Relaxed structures: PtSTe

Sheets with different numbers of (0001) layers were taken from layered PtSTe, stacked as in the bulk. Each sheet stands free in vacuum, and its atoms and in-plane lattice relaxed.

A sheet of PtSTe (P3m1), 1 layer, relaxed in PBE+D3(BJ) (GPAW):
3
Lattice="3.759 0 0 -1.8795 3.2554 0 0 0 15.5549" pbc="T T F"
S 0 0 6.443
Pt 1.88 1.085 7.648
Te 0 2.17 9.104

A sheet of PtSTe (P3m1), 2 layers, relaxed in PBE+D3(BJ) (GPAW):
6
Lattice="3.7876 0 0 -1.8938 3.2801 0 0 0 20.3272" pbc="T T F"
S 0 0 6.441
Pt 1.894 1.093 7.634
Te 0 2.187 9.039
S 0 0 11.258
Pt 1.894 1.093 12.424
Te 0 2.187 13.91

A sheet of PtSTe (P3m1), 4 layers, relaxed in PBE+D3(BJ) (GPAW):
12
Lattice="3.8114 0 0 -1.9057 3.3008 0 0 0 29.8717" pbc="T T F"
S 0 0 6.473
Pt 1.906 1.1 7.653
Te 0 2.201 9.04
S 0 0 11.255
Pt 1.906 1.1 12.424
Te 0 2.201 13.851
S 0 0 16.015
Pt 1.906 1.1 17.186
Te 0 2.201 18.62
S 0 0 20.787
Pt 1.906 1.1 21.951
Te 0 2.201 23.423
